Relaxed structures from a DFT study of interstitial Ni in Al2O3 (R-3c)

They can include metastable forms and reference structures, such as a clean host or a free molecule. Learned potentials proposed many of the starting structures, and made any amorphous part.

A periodic cell (Al32NiO48), relaxed in HSE06:
81
Lattice="-4.7595 -8.2436 0 -9.5189 0 0 -4.7595 -2.7479 -8.6638" pbc="T T T"
Al -14.287 -8.256 -8.352
Al -9.541 -8.263 -8.439
Al -11.906 -4.127 -8.426
Al -7.143 -4.14 -8.427
O -13.363 -9.629 -7.57
O -8.607 -9.621 -7.583
O -15.938 -8.388 -7.557
O -11.18 -8.37 -7.583
O -13.543 -6.767 -7.57
O -8.803 -6.778 -7.634
O -10.986 -5.522 -7.607
O -6.192 -5.506 -7.61
O -13.544 -4.238 -7.583
O -8.816 -4.234 -7.614
O -6.415 -2.652 -7.58
O -11.184 -2.64 -7.587
Al -7.131 -6.898 -6.789
Al -4.75 -2.753 -6.752
Al -11.904 -6.885 -6.734
Al -9.533 -2.752 -6.736
Al -9.553 -5.517 -6.393
Al -11.897 -9.609 -6.261
Al -14.264 -5.516 -6.275
Al -16.66 -9.623 -6.24
O -7.738 -5.627 -5.642
O -10.325 -3.982 -5.481
O -15.008 -9.727 -5.403
O -10.251 -9.74 -5.416
O -12.628 -8.133 -5.417
O -7.874 -8.132 -5.41
O -15.177 -6.888 -5.422
O -10.449 -6.891 -5.439
O -12.623 -5.615 -5.413
O -5.43 -4.009 -5.444
O -12.827 -2.736 -5.412
O -8.062 -2.718 -5.423
Al -7.028 -4.068 -4.679
Al -9.522 -8.253 -4.57
Al -14.271 -8.241 -4.572
Al -11.918 -4.119 -4.574
Ni -8.851 -5.128 -4.282
Al -11.908 -6.877 -4.087
Al -7.114 -6.881 -4.088
Al -9.531 -2.714 -4.059
Al -4.741 -2.739 -4.091
O -10.988 -8.255 -3.254
O -6.398 -5.38 -3.255
O -3.85 -4.124 -3.252
O -11.202 -2.862 -3.254
O -6.43 -2.871 -3.284
O -8.79 -1.233 -3.251
O -6.216 -8.252 -3.246
O -8.795 -7.06 -3.206
O -13.558 -6.981 -3.248
O -11.208 -5.4 -3.214
O -4.039 -1.284 -3.242
O -8.784 -3.925 -2.893
Al -4.767 -5.5 -2.413
Al -7.15 -1.382 -2.412
Al -2.385 -1.378 -2.41
Al -9.596 -5.521 -2.233
Al -9.524 -8.272 -1.922
Al -14.283 -8.246 -1.925
Al -11.923 -4.128 -1.92
Al -7.178 -4.128 -1.929
O -12.636 -8.358 -1.084
O -7.871 -8.377 -1.075
O -5.506 -6.772 -1.082
O -12.845 -5.511 -1.084
O -8.083 -5.518 -1.051
O -5.512 -4.247 -1.104
O -3.119 -2.644 -1.093
O -10.444 -1.389 -1.097
O -5.692 -1.387 -1.101
O -10.263 -6.796 -1.049
O -10.329 -4.28 -0.978
O -7.849 -2.619 -1.046
Al -9.521 -2.759 -0.253
Al -4.774 -2.765 -0.3
Al -11.922 -6.885 -0.23
Al -7.152 -6.892 -0.238

A periodic cell (Al32NiO48, charge -1, net moment 1 μB), relaxed in HSE06:
81
Lattice="-4.7595 -8.2436 0 -9.5189 0 0 -4.7595 -2.7479 -8.6638" pbc="T T T"
Al -14.277 -8.237 -8.419
Al -9.511 -8.234 -8.374
Al -11.881 -4.123 -8.42
Al -7.113 -4.098 -8.382
O -6.215 -5.595 -7.698
O -6.431 -2.523 -7.676
O -13.376 -9.592 -7.575
O -8.592 -9.612 -7.55
O -15.927 -8.364 -7.57
O -11.17 -8.314 -7.573
O -13.526 -6.752 -7.589
O -8.786 -6.747 -7.566
O -10.952 -5.483 -7.575
O -13.529 -4.222 -7.615
O -11.175 -2.634 -7.57
O -8.772 -4.211 -7.548
Al -11.885 -6.854 -6.724
Al -7.139 -6.875 -6.732
Al -9.536 -2.72 -6.732
Al -4.792 -2.737 -6.737
Al -14.263 -5.486 -6.388
Al -11.902 -9.587 -6.283
Al -16.675 -9.619 -6.23
Al -9.54 -5.491 -6.238
O -5.863 -3.977 -5.947
O -15.03 -9.713 -5.403
O -10.267 -9.731 -5.402
O -12.629 -8.126 -5.411
O -7.881 -8.139 -5.398
O -15.214 -6.912 -5.437
O -10.424 -6.891 -5.411
O -12.545 -5.626 -5.436
O -7.91 -5.634 -5.407
O -10.256 -3.993 -5.404
O -12.835 -2.747 -5.404
O -8.127 -2.664 -5.428
Al -7.237 -4.04 -4.713
Al -9.528 -8.26 -4.564
Al -14.275 -8.237 -4.559
Al -11.919 -4.112 -4.538
Ni -5.281 -4.937 -4.338
Al -11.879 -6.861 -4.085
Al -7.169 -6.876 -4.062
Al -9.536 -2.719 -4.081
Al -4.757 -2.738 -3.971
O -8.593 -4.107 -3.282
O -10.973 -8.238 -3.236
O -6.207 -8.241 -3.238
O -13.498 -7.017 -3.201
O -8.819 -6.994 -3.243
O -11.136 -5.386 -3.241
O -11.115 -2.814 -3.214
O -6.459 -2.793 -3.197
O -8.796 -1.25 -3.236
O -4.023 -1.237 -3.224
O -3.656 -4.009 -3.073
O -6.539 -5.565 -2.983
Al -9.496 -5.49 -2.418
Al -2.368 -1.357 -2.382
Al -7.155 -1.34 -2.387
Al -4.693 -5.505 -2.283
Al -14.269 -8.233 -1.915
Al -9.519 -8.229 -1.913
Al -11.843 -4.093 -1.865
Al -7.121 -4.117 -1.949
O -12.614 -8.355 -1.065
O -7.865 -8.329 -1.094
O -10.25 -6.754 -1.071
O -10.208 -4.236 -1.097
O -5.468 -4.216 -1.05
O -7.858 -2.634 -1.076
O -5.666 -1.357 -1.054
O -10.426 -1.349 -1.067
O -5.426 -6.759 -1.022
O -12.779 -5.486 -1.02
O -8.087 -5.468 -1.048
O -3.079 -2.589 -1.037
Al -7.136 -6.839 -0.271
Al -9.504 -2.741 -0.28
Al -11.884 -6.874 -0.212
Al -4.733 -2.731 -0.224

A periodic cell (Al32NiO48, charge -2), relaxed in HSE06:
81
Lattice="-4.7595 -8.2436 0 -9.5189 0 0 -4.7595 -2.7479 -8.6638" pbc="T T T"
Al -14.285 -8.222 -8.422
Al -11.886 -4.127 -8.4
Al -9.53 -8.237 -8.335
Al -7.004 -4.088 -8.18
O -11.182 -10.57 -7.753
O -6.223 -5.802 -7.804
O -13.404 -9.568 -7.575
O -15.924 -8.406 -7.552
O -11.19 -8.227 -7.568
O -8.796 -6.754 -7.554
O -13.531 -6.742 -7.572
O -10.951 -5.464 -7.551
O -13.536 -4.226 -7.596
O -11.175 -2.645 -7.551
O -8.597 -9.619 -7.527
O -8.76 -4.209 -7.542
Al -7.151 -6.929 -6.728
Al -11.91 -6.814 -6.706
Al -4.841 -2.756 -6.715
Al -9.527 -2.714 -6.723
O -6.199 -4.028 -6.498
Al -14.365 -5.433 -6.376
Al -11.914 -9.533 -6.332
Al -16.673 -9.639 -6.215
Al -9.542 -5.502 -6.234
O -15.022 -9.726 -5.383
O -10.287 -9.739 -5.421
O -7.882 -8.161 -5.388
O -12.637 -8.118 -5.392
O -15.226 -6.941 -5.411
O -10.418 -6.897 -5.394
O -7.921 -5.675 -5.417
O -12.527 -5.626 -5.403
O -10.239 -3.998 -5.392
O -12.807 -2.734 -5.387
O -8.106 -2.643 -5.432
Al -7.105 -4.066 -4.952
Al -9.523 -8.274 -4.552
Al -14.276 -8.252 -4.542
Al -11.916 -4.107 -4.541
Ni -5.245 -4.94 -4.317
Al -11.873 -6.853 -4.083
Al -9.497 -2.744 -4.066
Al -7.143 -6.858 -4.049
Al -4.814 -2.774 -3.995
O -8.548 -4.118 -3.289
O -6.204 -8.256 -3.211
O -10.973 -8.224 -3.223
O -13.509 -6.983 -3.2
O -8.799 -6.985 -3.242
O -11.125 -5.385 -3.241
O -11.119 -2.825 -3.202
O -4.038 -1.257 -3.23
O -8.79 -1.246 -3.211
O -3.692 -4.097 -3.092
O -6.401 -2.728 -3.076
O -6.443 -5.599 -2.929
Al -9.48 -5.476 -2.43
Al -2.39 -1.364 -2.323
Al -7.147 -1.316 -2.346
Al -4.684 -5.515 -2.222
Al -7.097 -4.089 -2.006
Al -14.28 -8.239 -1.895
Al -9.515 -8.223 -1.908
Al -11.847 -4.093 -1.87
O -12.619 -8.341 -1.052
O -7.872 -8.304 -1.117
O -10.251 -6.753 -1.065
O -8.083 -5.444 -1.068
O -10.19 -4.256 -1.138
O -7.86 -2.627 -1.051
O -3.095 -2.602 -1.063
O -5.395 -6.748 -1.01
O -12.764 -5.483 -1
O -5.451 -4.212 -1.038
O -10.427 -1.348 -1.015
O -5.661 -1.322 -1.007
Al -7.149 -6.805 -0.341
Al -9.503 -2.778 -0.281
Al -11.881 -6.875 -0.188
Al -4.712 -2.714 -0.22

A periodic cell (Al32NiO48, charge +4), relaxed in DD-RSH-CAM:
81
Lattice="-4.7595 -8.2436 0 -9.5189 0 0 -4.7595 -2.7479 -8.6638" pbc="T T T"
Al -14.291 -8.245 -8.422
Al -11.904 -4.09 -8.422
Al -7.177 -4.101 -8.422
Al -9.537 -8.225 -8.238
O -13.357 -9.601 -7.575
O -13.526 -6.734 -7.64
O -6.253 -5.519 -7.64
O -13.593 -4.179 -7.639
O -8.817 -4.229 -7.575
O -11.198 -2.603 -7.575
O -8.576 -9.573 -7.539
O -11.184 -8.385 -7.538
O -15.916 -8.301 -7.53
O -8.853 -6.718 -7.538
O -11.04 -5.47 -7.531
O -6.414 -2.661 -7.532
Al -11.894 -6.917 -6.78
Al -7.226 -6.84 -6.78
Al -9.537 -2.731 -6.758
Al -4.734 -2.677 -6.78
Al -14.298 -5.477 -6.623
Al -16.657 -9.595 -6.245
Al -11.925 -9.619 -6.245
Al -9.55 -5.463 -6.245
O -10.265 -9.756 -5.404
O -15.027 -9.732 -5.403
O -12.639 -8.08 -5.392
O -7.853 -8.094 -5.403
O -15.049 -6.757 -5.351
O -10.497 -6.833 -5.404
O -7.859 -5.617 -5.393
O -10.251 -3.986 -5.403
O -12.873 -2.741 -5.393
O -8.095 -2.721 -5.403
O -12.811 -5.492 -5.348
O -5.511 -4.189 -5.35
Al -14.269 -8.324 -4.575
Al -9.539 -8.227 -4.563
Al -7.258 -4.082 -4.574
Al -11.847 -4.03 -4.574
Ni -4.778 -5.478 -4.322
Al -11.817 -6.875 -4.071
Al -7.229 -6.928 -4.07
Al -9.537 -2.731 -4.082
Al -4.807 -2.633 -4.071
O -6.201 -8.216 -3.253
O -13.564 -6.769 -3.296
O -6.265 -5.465 -3.298
O -11.215 -5.341 -3.252
O -4.026 -4.198 -3.295
O -6.436 -2.877 -3.252
O -10.981 -8.237 -3.242
O -8.825 -6.97 -3.242
O -8.578 -4.124 -3.241
O -11.223 -2.863 -3.242
O -8.811 -1.201 -3.241
O -4.049 -1.227 -3.243
Al -9.525 -5.494 -2.4
Al -2.419 -1.361 -2.4
Al -7.151 -1.339 -2.4
Al -4.777 -5.481 -2.024
Al -14.342 -8.281 -1.864
Al -9.537 -8.227 -1.888
Al -11.85 -4.118 -1.865
Al -7.18 -4.04 -1.865
O -7.878 -8.355 -1.07
O -12.661 -8.296 -1.113
O -10.258 -6.729 -1.07
O -8.035 -5.487 -1.114
O -10.222 -4.238 -1.107
O -3.159 -2.657 -1.115
O -7.892 -2.572 -1.107
O -10.5 -1.385 -1.107
O -5.717 -1.356 -1.071
O -5.481 -6.778 -1.007
O -12.823 -5.439 -1.005
O -5.548 -4.224 -1.005
Al -9.538 -2.732 -0.406
Al -11.898 -6.856 -0.223
Al -7.17 -6.867 -0.224
Al -4.785 -2.712 -0.224

A periodic cell (Al32NiO48, charge +3, net moment 1 μB), relaxed in DD-RSH-CAM:
81
Lattice="-4.7595 -8.2436 0 -9.5189 0 0 -4.7595 -2.7479 -8.6638" pbc="T T T"
Al -9.506 -8.275 -8.434
Al -11.901 -4.132 -8.43
Al -7.115 -4.123 -8.438
Al -14.268 -8.245 -8.247
O -8.744 -6.765 -7.659
O -8.8 -4.211 -7.65
O -8.576 -9.633 -7.576
O -10.97 -5.538 -7.641
O -6.22 -5.498 -7.565
O -13.537 -4.254 -7.58
O -6.41 -2.637 -7.582
O -13.317 -9.607 -7.542
O -15.921 -8.396 -7.537
O -11.136 -8.343 -7.546
O -13.554 -6.749 -7.538
O -11.148 -2.681 -7.542
Al -11.917 -6.871 -6.751
Al -7.112 -6.903 -6.762
Al -4.748 -2.763 -6.758
Al -9.473 -2.72 -6.773
Al -9.483 -5.513 -6.611
Al -11.875 -9.626 -6.25
Al -14.265 -5.498 -6.252
Al -16.655 -9.64 -6.246
O -14.992 -9.785 -5.408
O -10.241 -9.76 -5.412
O -12.586 -8.127 -5.397
O -7.856 -8.12 -5.399
O -15.201 -6.877 -5.412
O -10.312 -6.817 -5.388
O -12.594 -5.637 -5.39
O -7.904 -5.564 -5.448
O -10.233 -4.194 -5.356
O -5.453 -4.016 -5.419
O -12.82 -2.75 -5.404
O -8.08 -2.775 -5.405
Al -14.266 -8.259 -4.568
Al -9.497 -8.336 -4.588
Al -11.978 -4.114 -4.557
Al -7.061 -4.09 -4.607
Ni -9.511 -5.507 -4.329
Al -11.962 -6.924 -4.051
Al -7.045 -6.9 -4.101
Al -4.756 -2.755 -4.091
Al -9.525 -2.679 -4.07
O -6.202 -8.264 -3.254
O -10.942 -8.239 -3.253
O -8.789 -6.82 -3.302
O -6.428 -5.377 -3.268
O -8.71 -4.197 -3.27
O -11.166 -2.894 -3.259
O -6.436 -2.887 -3.261
O -4.031 -1.229 -3.25
O -13.569 -6.999 -3.24
O -11.118 -5.451 -3.21
O -3.821 -4.137 -3.246
O -8.781 -1.254 -3.246
Al -4.758 -5.516 -2.406
Al -7.147 -1.388 -2.408
Al -2.367 -1.374 -2.413
Al -9.539 -5.501 -2.047
Al -14.274 -8.251 -1.9
Al -9.549 -8.294 -1.885
Al -11.91 -4.112 -1.896
Al -7.105 -4.143 -1.906
O -12.612 -8.378 -1.076
O -7.875 -8.333 -1.116
O -5.485 -6.76 -1.078
O -12.802 -5.517 -1.093
O -5.468 -4.265 -1.12
O -7.886 -2.671 -1.112
O -3.101 -2.619 -1.121
O -10.447 -1.382 -1.082
O -5.705 -1.407 -1.116
O -10.222 -6.803 -1.008
O -8.053 -5.476 -1.018
O -10.278 -4.249 -0.999
Al -4.754 -2.769 -0.411
Al -11.907 -6.891 -0.22
Al -7.121 -6.883 -0.228
Al -9.516 -2.739 -0.224

A periodic cell (Al32NiO48, charge +2, net moment 2 μB), relaxed in DD-RSH-CAM:
81
Lattice="-4.7595 -8.2436 0 -9.5189 0 0 -4.7595 -2.7479 -8.6638" pbc="T T T"
Al -9.512 -8.269 -8.437
Al -11.903 -4.125 -8.437
Al -7.119 -4.126 -8.437
Al -14.271 -8.254 -8.258
O -8.757 -6.761 -7.65
O -10.976 -5.533 -7.65
O -8.585 -9.624 -7.577
O -11.152 -8.361 -7.566
O -6.218 -5.5 -7.567
O -13.54 -4.25 -7.577
O -8.801 -4.224 -7.649
O -11.164 -2.657 -7.566
O -6.409 -2.645 -7.577
O -13.333 -9.628 -7.537
O -15.929 -8.379 -7.537
O -13.55 -6.755 -7.537
Al -4.751 -2.759 -6.752
Al -11.901 -6.883 -6.744
Al -7.124 -6.888 -6.743
Al -9.508 -2.749 -6.743
Al -9.512 -5.507 -6.585
Al -16.658 -9.629 -6.248
Al -11.888 -9.635 -6.248
Al -14.267 -5.501 -6.248
O -14.998 -9.757 -5.403
O -10.247 -9.762 -5.413
O -12.608 -8.136 -5.403
O -7.864 -8.122 -5.398
O -15.207 -6.875 -5.403
O -10.377 -6.873 -5.442
O -12.599 -5.629 -5.398
O -7.895 -5.576 -5.442
O -10.261 -4.077 -5.444
O -5.46 -4.019 -5.413
O -8.071 -2.773 -5.397
O -12.827 -2.743 -5.412
Al -14.271 -8.255 -4.568
Al -9.51 -8.323 -4.586
Al -11.95 -4.101 -4.585
Al -7.074 -4.098 -4.584
Ni -9.511 -5.507 -4.329
Al -11.948 -6.916 -4.073
Al -7.073 -6.913 -4.073
Al -4.751 -2.759 -4.09
Al -9.512 -2.691 -4.073
O -10.951 -8.241 -3.261
O -6.423 -5.386 -3.26
O -3.815 -4.139 -3.255
O -11.158 -2.892 -3.26
O -6.414 -2.878 -3.255
O -4.025 -1.257 -3.255
O -6.195 -8.271 -3.246
O -13.562 -6.995 -3.245
O -8.761 -6.938 -3.214
O -11.126 -5.439 -3.215
O -8.645 -4.141 -3.216
O -8.775 -1.252 -3.245
Al -4.755 -5.513 -2.41
Al -7.135 -1.379 -2.411
Al -2.365 -1.385 -2.411
Al -9.511 -5.509 -2.073
Al -14.271 -8.255 -1.906
Al -9.514 -8.265 -1.915
Al -11.898 -4.127 -1.915
Al -7.122 -4.131 -1.915
O -12.613 -8.369 -1.081
O -7.859 -8.358 -1.092
O -5.483 -6.765 -1.081
O -12.805 -5.514 -1.092
O -5.472 -4.26 -1.121
O -7.87 -2.653 -1.093
O -3.094 -2.635 -1.121
O -10.438 -1.39 -1.081
O -5.69 -1.386 -1.121
O -10.222 -6.79 -1.009
O -8.047 -5.482 -1.008
O -10.266 -4.253 -1.008
Al -4.752 -2.76 -0.401
Al -11.904 -6.888 -0.221
Al -7.119 -6.89 -0.221
Al -9.51 -2.745 -0.222

A periodic cell (Al32NiO48, charge +1, net moment 1 μB), relaxed in DD-RSH-CAM:
81
Lattice="-4.7595 -8.2436 0 -9.5189 0 0 -4.7595 -2.7479 -8.6638" pbc="T T T"
Al -9.523 -8.259 -8.44
Al -11.909 -4.113 -8.433
Al -7.13 -4.122 -8.431
Al -14.279 -8.254 -8.306
O -13.352 -9.632 -7.553
O -8.597 -9.615 -7.579
O -15.935 -8.367 -7.554
O -11.178 -8.376 -7.598
O -13.555 -6.753 -7.557
O -8.769 -6.758 -7.634
O -10.983 -5.519 -7.638
O -6.214 -5.495 -7.578
O -13.549 -4.237 -7.573
O -8.806 -4.231 -7.629
O -11.173 -2.639 -7.576
O -6.416 -2.644 -7.577
Al -11.905 -6.895 -6.75
Al -7.127 -6.873 -6.742
Al -9.523 -2.752 -6.73
Al -4.761 -2.751 -6.743
Al -9.535 -5.524 -6.515
Al -16.663 -9.622 -6.251
Al -11.904 -9.631 -6.252
Al -14.274 -5.495 -6.247
O -10.464 -6.963 -5.512
O -10.254 -9.758 -5.421
O -15.01 -9.739 -5.403
O -12.646 -8.146 -5.414
O -7.873 -8.118 -5.416
O -15.206 -6.873 -5.41
O -12.613 -5.62 -5.408
O -7.847 -5.584 -5.444
O -10.278 -4.016 -5.447
O -5.47 -4.013 -5.411
O -8.073 -2.764 -5.399
O -12.83 -2.74 -5.411
Al -9.526 -8.292 -4.598
Al -14.284 -8.248 -4.571
Al -11.938 -4.106 -4.577
Al -7.094 -4.095 -4.563
Ni -9.518 -5.493 -4.329
Al -11.943 -6.9 -4.098
Al -7.102 -6.889 -4.086
Al -9.51 -2.7 -4.066
Al -4.753 -2.746 -4.093
O -6.207 -8.255 -3.252
O -10.963 -8.232 -3.264
O -13.569 -6.981 -3.254
O -6.423 -5.376 -3.254
O -3.832 -4.122 -3.253
O -6.39 -2.846 -3.251
O -4.028 -1.256 -3.26
O -8.762 -6.978 -3.217
O -11.192 -5.412 -3.219
O -8.572 -4.029 -3.152
O -11.163 -2.876 -3.248
O -8.785 -1.236 -3.243
Al -4.763 -5.5 -2.415
Al -7.135 -1.363 -2.412
Al -2.375 -1.373 -2.413
Al -9.501 -5.473 -2.143
Al -14.275 -8.243 -1.92
Al -9.512 -8.244 -1.932
Al -11.91 -4.121 -1.922
Al -7.132 -4.099 -1.916
O -12.619 -8.351 -1.087
O -7.863 -8.357 -1.087
O -5.489 -6.759 -1.09
O -12.822 -5.5 -1.085
O -5.484 -4.241 -1.107
O -7.858 -2.619 -1.064
O -3.101 -2.628 -1.108
O -10.441 -1.378 -1.085
O -5.686 -1.363 -1.111
O -10.232 -6.765 -1.035
O -8.052 -5.476 -1.025
O -10.268 -4.237 -1.028
Al -4.758 -2.742 -0.355
Al -11.908 -6.874 -0.231
Al -7.129 -6.882 -0.229
Al -9.513 -2.735 -0.226

A periodic cell (Al32NiO48), relaxed in DD-RSH-CAM:
81
Lattice="-4.7595 -8.2436 0 -9.5189 0 0 -4.7595 -2.7479 -8.6638" pbc="T T T"
Al -14.287 -8.255 -8.353
Al -9.541 -8.263 -8.445
Al -11.909 -4.125 -8.428
Al -7.142 -4.138 -8.43
O -13.363 -9.629 -7.567
O -8.605 -9.621 -7.585
O -15.939 -8.389 -7.557
O -11.181 -8.371 -7.585
O -13.543 -6.766 -7.569
O -8.807 -6.778 -7.638
O -10.982 -5.516 -7.606
O -6.191 -5.507 -7.61
O -13.546 -4.239 -7.58
O -8.812 -4.24 -7.609
O -11.182 -2.638 -7.585
O -6.418 -2.648 -7.582
Al -7.134 -6.899 -6.786
Al -4.752 -2.751 -6.753
Al -11.899 -6.885 -6.731
Al -9.531 -2.756 -6.728
Al -9.549 -5.52 -6.397
Al -11.895 -9.608 -6.262
Al -14.263 -5.52 -6.276
Al -16.662 -9.626 -6.241
O -7.751 -5.656 -5.636
O -10.316 -3.985 -5.475
O -15.008 -9.73 -5.4
O -10.247 -9.741 -5.418
O -12.622 -8.13 -5.415
O -7.871 -8.14 -5.406
O -15.175 -6.893 -5.42
O -10.445 -6.885 -5.438
O -12.621 -5.617 -5.414
O -5.434 -4.01 -5.449
O -12.83 -2.742 -5.413
O -8.059 -2.719 -5.423
Al -7.028 -4.073 -4.683
Al -9.523 -8.252 -4.57
Al -14.265 -8.243 -4.571
Al -11.914 -4.12 -4.574
Ni -8.845 -5.116 -4.279
Al -11.905 -6.871 -4.085
Al -7.11 -6.892 -4.092
Al -9.53 -2.712 -4.051
Al -4.745 -2.738 -4.093
O -10.984 -8.252 -3.255
O -6.404 -5.386 -3.26
O -3.851 -4.123 -3.255
O -11.204 -2.862 -3.253
O -6.433 -2.873 -3.282
O -6.213 -8.255 -3.247
O -8.792 -7.055 -3.212
O -13.558 -6.98 -3.249
O -11.204 -5.393 -3.212
O -4.041 -1.281 -3.243
O -8.79 -1.232 -3.249
O -8.79 -3.927 -2.889
Al -4.771 -5.499 -2.413
Al -7.148 -1.378 -2.409
Al -2.385 -1.379 -2.408
Al -9.596 -5.513 -2.23
Al -9.524 -8.266 -1.927
Al -14.283 -8.245 -1.927
Al -11.927 -4.128 -1.921
Al -7.187 -4.126 -1.934
O -12.636 -8.358 -1.085
O -7.871 -8.379 -1.077
O -10.265 -6.789 -1.053
O -5.507 -6.77 -1.083
O -12.847 -5.511 -1.084
O -5.517 -4.247 -1.109
O -3.12 -2.642 -1.093
O -10.447 -1.388 -1.097
O -5.691 -1.386 -1.102
O -8.088 -5.517 -1.048
O -10.328 -4.28 -0.977
O -7.85 -2.614 -1.043
Al -4.775 -2.767 -0.301
Al -11.922 -6.887 -0.229
Al -7.154 -6.891 -0.238
Al -9.524 -2.756 -0.248

A periodic cell (Al32NiO48, charge -1, net moment 1 μB), relaxed in DD-RSH-CAM:
81
Lattice="-4.7595 -8.2436 0 -9.5189 0 0 -4.7595 -2.7479 -8.6638" pbc="T T T"
Al -14.275 -8.237 -8.421
Al -9.512 -8.236 -8.37
Al -11.883 -4.122 -8.422
Al -7.114 -4.101 -8.39
O -6.213 -5.593 -7.699
O -6.439 -2.525 -7.673
O -13.376 -9.59 -7.574
O -15.928 -8.362 -7.57
O -11.173 -8.315 -7.57
O -13.534 -6.745 -7.585
O -8.787 -6.747 -7.564
O -10.954 -5.482 -7.571
O -13.529 -4.231 -7.615
O -8.772 -4.213 -7.552
O -11.172 -2.63 -7.572
O -8.593 -9.614 -7.548
Al -11.888 -6.853 -6.72
Al -7.137 -6.873 -6.73
Al -9.533 -2.721 -6.73
Al -4.796 -2.741 -6.731
Al -14.274 -5.482 -6.39
Al -11.903 -9.583 -6.283
Al -16.674 -9.616 -6.233
Al -9.536 -5.489 -6.241
O -5.852 -3.99 -5.955
O -15.027 -9.714 -5.404
O -10.265 -9.728 -5.403
O -12.63 -8.123 -5.409
O -7.881 -8.136 -5.395
O -15.217 -6.902 -5.432
O -10.429 -6.884 -5.41
O -12.556 -5.627 -5.432
O -7.905 -5.629 -5.407
O -10.253 -3.991 -5.404
O -12.826 -2.739 -5.403
O -8.121 -2.672 -5.431
Al -7.215 -4.041 -4.721
Al -9.532 -8.255 -4.564
Al -14.278 -8.235 -4.56
Al -11.917 -4.11 -4.538
Ni -5.269 -4.946 -4.331
Al -11.881 -6.861 -4.084
Al -7.171 -6.875 -4.055
Al -9.532 -2.717 -4.082
Al -4.749 -2.742 -3.961
O -8.587 -4.108 -3.288
O -10.974 -8.24 -3.235
O -6.207 -8.242 -3.237
O -13.507 -7.012 -3.206
O -8.82 -6.993 -3.241
O -11.133 -5.385 -3.245
O -11.111 -2.813 -3.216
O -6.458 -2.793 -3.188
O -8.797 -1.245 -3.238
O -4.026 -1.237 -3.223
O -3.643 -4.021 -3.072
O -6.54 -5.562 -2.989
Al -9.497 -5.489 -2.418
Al -2.367 -1.357 -2.381
Al -7.157 -1.343 -2.384
Al -4.702 -5.505 -2.285
Al -7.122 -4.121 -1.954
Al -14.268 -8.231 -1.917
Al -9.52 -8.228 -1.915
Al -11.842 -4.094 -1.866
O -12.613 -8.354 -1.066
O -7.866 -8.331 -1.096
O -10.249 -6.754 -1.069
O -10.209 -4.238 -1.098
O -7.861 -2.635 -1.075
O -5.667 -1.357 -1.052
O -10.428 -1.347 -1.072
O -5.429 -6.753 -1.026
O -12.788 -5.489 -1.023
O -8.089 -5.474 -1.049
O -5.465 -4.223 -1.05
O -3.083 -2.588 -1.04
Al -7.136 -6.844 -0.266
Al -9.507 -2.741 -0.284
Al -11.884 -6.871 -0.21
Al -4.736 -2.733 -0.221

A periodic cell (Al32NiO48, charge -2), relaxed in DD-RSH-CAM:
81
Lattice="-4.7595 -8.2436 0 -9.5189 0 0 -4.7595 -2.7479 -8.6638" pbc="T T T"
Al -14.287 -8.227 -8.422
Al -11.885 -4.127 -8.395
Al -9.537 -8.232 -8.334
Al -6.998 -4.091 -8.171
O -11.202 -10.56 -7.752
O -6.219 -5.809 -7.799
O -13.41 -9.562 -7.572
O -11.19 -8.222 -7.557
O -8.797 -6.756 -7.553
O -13.531 -6.745 -7.571
O -13.533 -4.227 -7.595
O -8.599 -9.614 -7.529
O -15.931 -8.411 -7.549
O -10.946 -5.462 -7.546
O -8.754 -4.212 -7.543
O -11.177 -2.642 -7.548
Al -7.152 -6.937 -6.728
Al -11.911 -6.806 -6.703
Al -9.528 -2.713 -6.723
Al -4.842 -2.742 -6.725
O -6.175 -4.026 -6.537
Al -14.372 -5.432 -6.398
Al -11.918 -9.52 -6.338
Al -16.675 -9.645 -6.208
Al -9.539 -5.504 -6.235
O -15.016 -9.73 -5.379
O -10.291 -9.736 -5.426
O -7.88 -8.159 -5.389
O -12.637 -8.113 -5.388
O -15.23 -6.932 -5.4
O -10.416 -6.893 -5.388
O -7.915 -5.672 -5.429
O -12.522 -5.626 -5.393
O -10.232 -3.996 -5.392
O -12.803 -2.738 -5.381
O -8.099 -2.651 -5.445
Al -7.082 -4.074 -5.023
Al -9.52 -8.272 -4.552
Al -14.278 -8.252 -4.541
Al -11.909 -4.107 -4.54
Ni -5.237 -4.929 -4.351
Al -11.874 -6.848 -4.08
Al -9.491 -2.753 -4.061
Al -7.139 -6.854 -4.038
Al -4.826 -2.769 -3.978
O -8.556 -4.112 -3.265
O -6.201 -8.257 -3.207
O -10.972 -8.219 -3.22
O -13.516 -6.984 -3.2
O -8.799 -6.979 -3.243
O -11.123 -5.385 -3.237
O -11.124 -2.832 -3.201
O -4.043 -1.252 -3.229
O -8.79 -1.246 -3.209
O -3.701 -4.118 -3.099
O -6.381 -2.722 -3.034
O -6.419 -5.587 -2.934
Al -9.482 -5.47 -2.424
Al -2.395 -1.365 -2.32
Al -7.144 -1.317 -2.339
Al -4.69 -5.523 -2.216
Al -7.099 -4.087 -2.013
Al -14.281 -8.244 -1.895
Al -9.518 -8.221 -1.906
Al -11.855 -4.102 -1.878
O -12.62 -8.345 -1.052
O -7.877 -8.301 -1.13
O -10.251 -6.754 -1.062
O -8.083 -5.453 -1.068
O -10.197 -4.262 -1.131
O -3.1 -2.611 -1.077
O -5.402 -6.747 -1.014
O -12.768 -5.492 -1.004
O -5.448 -4.219 -1.032
O -7.864 -2.621 -1.045
O -10.432 -1.351 -1.008
O -5.663 -1.316 -0.994
Al -7.154 -6.814 -0.345
Al -9.502 -2.788 -0.283
Al -11.883 -6.874 -0.187
Al -4.71 -2.716 -0.225
